Relaxed structures: Sr2RuRhSi2

The amount of Ge in Sr2RuRhSi2 was varied, by putting it in place of one Si atom in cells of 48, 24 and 12 atoms. In each cell the atoms and the lattice relaxed.

Sr2RuRhSi2 (P-4m2), relaxed in LDA (VASP):
{"group": "P-4m2", "cell": {"a": 4.157, "c": 7.484}, "sites": [["Rh", "1b", 0.5, 0.5, 0], ["Ru", "1a", 0, 0, 0], ["Si", "2g", 0, 0.5, 0.8455], ["Sr", "2g", 0, 0.5, 0.3203]]}

Sr2RuRhSi2 (P-4m2), relaxed in r2SCAN (our DFT code) (doubtful: it relaxed to a cell whose proportions differ from the given one's by over 8%):
{"group": "P-4m2", "cell": {"a": 4.169, "c": 8.665}, "sites": [["Rh", "1b", 0.5, 0.5, 0], ["Ru", "1a", 0, 0, 0], ["Si", "2g", 0, 0.5, 0.8701], ["Sr", "2g", 0, 0.5, 0.2973]]}

Sr2RuRhSi2 (P-4m2), relaxed in HSE06 (our DFT code) (doubtful: it relaxed to a cell whose proportions differ from the given one's by over 8%):
{"group": "P-4m2", "cell": {"a": 4.163, "c": 8.617}, "sites": [["Rh", "1b", 0.5, 0.5, 0], ["Ru", "1a", 0, 0, 0], ["Si", "2g", 0, 0.5, 0.8721], ["Sr", "2g", 0, 0.5, 0.2975]]}

Sr2RuRhSi2 (P-4m2), relaxed in rev-vdW-DF2 (CP2K):
{"group": "P-4m2", "cell": {"a": 4.199, "c": 8.035}, "sites": [["Rh", "1b", 0.5, 0.5, 0], ["Ru", "1a", 0, 0, 0], ["Si", "2g", 0, 0.5, 0.8546], ["Sr", "2g", 0, 0.5, 0.3124]]}

Ge substituting for Si in Sr2RuRhSi2 (P-4m2), 6.25% Ge, relaxed in PBEsol (our DFT code):
{"group": "Fmm2", "cell": {"a": 16.696, "b": 16.698, "c": 15.627}, "sites": [["Ge", "4a", 0, 0, 0.7114], ["Rh", "8d", 0.1251, 0, 0.1237], ["Rh", "8d", 0.1253, 0, 0.626], ["Rh", "16e", 0.125, 0.2498, 0.1245], ["Ru", "8c", 0, 0.1251, 0.1238], ["Ru", "8c", 0, 0.1252, 0.6262], ["Ru", "16e", 0.2498, 0.125, 0.1245], ["Si", "4a", 0, 0, 0.1967], ["Si", "8b", 0.25, 0.25, 0.1978], ["Si", "8c", 0, 0.2499, 0.1982], ["Si", "8d", 0.2498, 0, 0.1981], ["Si", "16e", 0.1244, 0.1245, 0.5524], ["Si", "16e", 0.1251, 0.1251, 0.0503], ["Sr", "4a", 0, 0, 0.469], ["Sr", "4a", 0, 0, 0.967], ["Sr", "8b", 0.25, 0.25, 0.4685], ["Sr", "8c", 0, 0.2493, 0.4681], ["Sr", "8d", 0.2491, 0, 0.4683], ["Sr", "16e", 0.1248, 0.1247, 0.2809], ["Sr", "16e", 0.1266, 0.1264, 0.7821]]}

Ge substituting for Si in Sr2RuRhSi2 (P-4m2), 6.25% Ge, relaxed in r2SCAN (our DFT code) (doubtful: it relaxed to a cell whose proportions differ from the given one's by over 8%):
{"group": "Fmm2", "cell": {"a": 16.703, "b": 16.705, "c": 17.23}, "sites": [["Ge", "4a", 0, 0, 0.4516], ["Rh", "8d", 0.1251, 0, 0.8741], ["Rh", "8d", 0.1255, 0, 0.3757], ["Rh", "16e", 0.125, 0.2499, 0.8745], ["Ru", "8c", 0, 0.125, 0.8741], ["Ru", "8c", 0, 0.1253, 0.3758], ["Ru", "16e", 0.2498, 0.1251, 0.8745], ["Si", "4a", 0, 0, 0.9389], ["Si", "8b", 0.25, 0.25, 0.4393], ["Si", "8c", 0, 0.2499, 0.9397], ["Si", "8d", 0.2498, 0, 0.9396], ["Si", "16e", 0.1244, 0.1244, 0.3106], ["Si", "16e", 0.125, 0.125, 0.809], ["Sr", "4a", 0, 0, 0.2262], ["Sr", "4a", 0, 0, 0.7251], ["Sr", "8b", 0.25, 0.25, 0.2262], ["Sr", "8c", 0, 0.2494, 0.2259], ["Sr", "8d", 0.2491, 0, 0.226], ["Sr", "16e", 0.1248, 0.1248, 0.0233], ["Sr", "16e", 0.1264, 0.1263, 0.5244]]}

Ge substituting for Si in Sr2RuRhSi2 (P-4m2), 6.25% Ge, relaxed in HSE06 (our DFT code) (doubtful: it relaxed to a cell whose proportions differ from the given one's by over 8%):
{"group": "Fmm2", "cell": {"a": 16.679, "b": 16.682, "c": 17.13}, "sites": [["Ge", "4a", 0, 0, 0.4511], ["Rh", "8d", 0.1251, 0, 0.874], ["Rh", "8d", 0.1255, 0, 0.3758], ["Rh", "16e", 0.125, 0.2499, 0.8744], ["Ru", "8c", 0, 0.1251, 0.874], ["Ru", "8c", 0, 0.1254, 0.376], ["Ru", "16e", 0.2498, 0.1251, 0.8745], ["Si", "4a", 0, 0, 0.9377], ["Si", "8b", 0.25, 0.25, 0.4383], ["Si", "8c", 0, 0.2499, 0.9386], ["Si", "8d", 0.2498, 0, 0.9387], ["Si", "16e", 0.1244, 0.1243, 0.3116], ["Si", "16e", 0.125, 0.125, 0.8099], ["Sr", "4a", 0, 0, 0.2262], ["Sr", "4a", 0, 0, 0.7249], ["Sr", "8b", 0.25, 0.25, 0.2259], ["Sr", "8c", 0, 0.2494, 0.2256], ["Sr", "8d", 0.249, 0, 0.2257], ["Sr", "16e", 0.1248, 0.1247, 0.0235], ["Sr", "16e", 0.1265, 0.1263, 0.5247]]}

Ge substituting for Si in Sr2RuRhSi2 (P-4m2), 12.5% Ge, relaxed in PBEsol (our DFT code):
24
Lattice="0 8.3613 0 -8.3592 0 0 4.1796 4.1806 7.782" pbc="T T T"
Ru -4.18 0.006 0
Rh -6.269 2.09 0.017
Rh -2.091 2.09 0.017
Ru -4.18 4.175 0
Ru 0 4.179 0.016
Rh -6.278 6.271 0.003
Rh -2.081 6.271 0.003
Ru 0 8.363 0.016
Si -6.262 4.188 1.151
Si -2.098 4.188 1.151
Si -6.262 8.354 1.151
Si -2.098 8.354 1.151
Sr -4.18 2.09 2.449
Sr -4.18 6.271 2.433
Sr 0 6.271 2.443
Sr 0 2.09 2.457
Sr -2.112 4.201 5.345
Sr 2.112 4.201 5.345
Sr -2.112 8.341 5.345
Sr 2.112 8.341 5.345
Ge 0 10.452 6.462
Si 0 6.271 6.647
Si -4.18 10.452 6.646
Si -4.18 6.271 6.662

Ge substituting for Si in Sr2RuRhSi2 (P-4m2), 12.5% Ge, relaxed in r2SCAN (our DFT code) (doubtful: it relaxed to a cell whose proportions differ from the given one's by over 8%):
24
Lattice="0 8.3658 0 -8.364 0 0 4.182 4.1829 8.5712" pbc="T T T"
Ru -4.182 0.007 0
Rh -6.272 2.091 0.017
Rh -2.092 2.091 0.017
Ru -4.182 4.176 0
Ru 0 4.181 0.016
Rh -6.283 6.274 0.004
Rh -2.081 6.274 0.004
Ru 0 8.368 0.016
Si -6.264 4.191 1.125
Si -2.1 4.191 1.125
Si -6.264 8.358 1.125
Si -2.1 8.358 1.125
Sr -4.182 2.091 2.565
Sr 0 2.091 2.565
Sr -4.182 6.274 2.559
Sr 0 6.274 2.558
Sr -2.112 4.201 6.017
Sr 2.112 4.201 6.017
Sr -2.112 8.348 6.017
Sr 2.112 8.348 6.017
Ge 0 10.457 7.271
Si -4.182 6.274 7.477
Si 0 6.274 7.465
Si -4.182 10.457 7.465

Ge substituting for Si in Sr2RuRhSi2 (P-4m2), 12.5% Ge, relaxed in HSE06 (our DFT code) (doubtful: it relaxed to a cell whose proportions differ from the given one's by over 8%):
24
Lattice="0 8.3548 0 -8.3527 0 0 4.1764 4.1774 8.5156" pbc="T T T"
Rh -6.264 2.089 0.019
Rh -2.089 2.089 0.019
Ru 0 4.175 0.018
Rh -6.276 6.266 0.003
Rh -2.077 6.266 0.003
Ru 0 8.357 0.018
Si -6.254 4.187 1.101
Si -2.098 4.187 1.101
Si -6.254 8.345 1.101
Si -2.098 8.345 1.101
Sr -4.176 6.266 2.542
Sr 0 6.266 2.547
Sr -4.176 2.089 2.554
Sr 0 2.089 2.554
Sr -2.111 4.197 5.974
Sr 2.111 4.197 5.974
Sr -2.111 8.335 5.974
Sr 2.111 8.335 5.974
Ge 0 10.443 7.237
Si -4.176 6.266 7.449
Si 0 6.266 7.434
Si -4.176 10.443 7.433
Ru 0 4.187 8.514
Ru 0 8.345 8.514

Ge substituting for Si in Sr2RuRhSi2 (P-4m2), 25% Ge, relaxed in PBEsol (our DFT code):
12
Lattice="-4.1954 4.1972 0 -4.1954 -4.1972 0 4.1954 0 7.648" pbc="T T T"
Rh -2.108 -2.099 0.021
Ru -4.195 -0.005 0.016
Ru 0 0.005 0.016
Rh -2.087 2.099 0.021
Si -6.293 0 1.154
Si -2.098 0 1.154
Sr -4.195 -2.099 2.431
Sr -4.195 2.099 2.418
Sr -2.098 0 5.238
Sr 2.098 0 5.238
Ge 0 2.099 6.358
Si 0 -2.099 6.528

Ge substituting for Si in Sr2RuRhSi2 (P-4m2), 25% Ge, relaxed in LDA (VASP):
12
Lattice="-4.1761 4.1778 0 -4.1761 -4.1778 0 4.1761 0 7.4123" pbc="T T T"
Rh -2.097 -2.089 0.019
Ru -4.176 -0.004 0.015
Ru 0 0.004 0.015
Rh -2.079 2.089 0.019
Si -6.264 0 1.157
Si -2.088 0 1.157
Sr -4.176 -2.089 2.389
Sr -4.176 2.089 2.378
Sr -2.088 0 5.042
Sr 2.088 0 5.042
Ge 0 2.089 6.127
Si 0 -2.089 6.288

Ge substituting for Si in Sr2RuRhSi2 (P-4m2), 25% Ge, relaxed in r2SCAN (our DFT code) (doubtful: it relaxed to a cell whose proportions differ from the given one's by over 8%):
12
Lattice="-4.1888 4.1902 0 -4.1888 -4.1902 0 4.1888 0 8.5673" pbc="T T T"
Rh -2.105 -2.095 0.021
Ru -4.189 -0.005 0.016
Ru 0 0.005 0.016
Rh -2.083 2.095 0.021
Si -6.283 0 1.124
Si -2.094 0 1.124
Sr -4.189 -2.095 2.57
Sr -4.189 2.095 2.558
Sr -2.094 0 6.018
Sr 2.094 0 6.018
Ge 0 2.095 7.3
Si 0 -2.095 7.482

Ge substituting for Si in Sr2RuRhSi2 (P-4m2), 25% Ge, relaxed in HSE06 (our DFT code) (doubtful: it relaxed to a cell whose proportions differ from the given one's by over 8%):
12
Lattice="-4.1856 4.1871 0 -4.1856 -4.1871 0 4.1856 0 8.5079" pbc="T T T"
Rh -6.266 -2.094 0.022
Rh -2.105 -2.094 0.022
Ru -4.186 -0.007 0.017
Ru 0 0.007 0.017
Si -6.278 0 1.099
Si -2.093 0 1.099
Sr -4.186 2.094 2.542
Sr -4.186 -2.094 2.559
Sr -2.093 0 5.971
Sr 2.093 0 5.971
Ge 0 2.094 7.265
Si 0 -2.094 7.449

Ge substituting for Si in Sr2RuRhSi2 (P-4m2), 25% Ge, relaxed in rev-vdW-DF2 (CP2K):
12
Lattice="-4.2373 4.2398 0 -4.2373 -4.2398 0 4.2373 0 7.7441" pbc="T T T"
Rh -2.133 -2.12 0.026
Ru -4.237 -0.01 0.021
Ru 0 0.01 0.021
Rh -2.105 2.12 0.026
Si -6.356 0 1.174
Si -2.119 0 1.174
Sr -4.237 -2.12 2.466
Sr -4.237 2.12 2.451
Sr -2.119 0 5.293
Sr 2.119 0 5.293
Ge 0 2.12 6.423
Si 0 -2.12 6.609
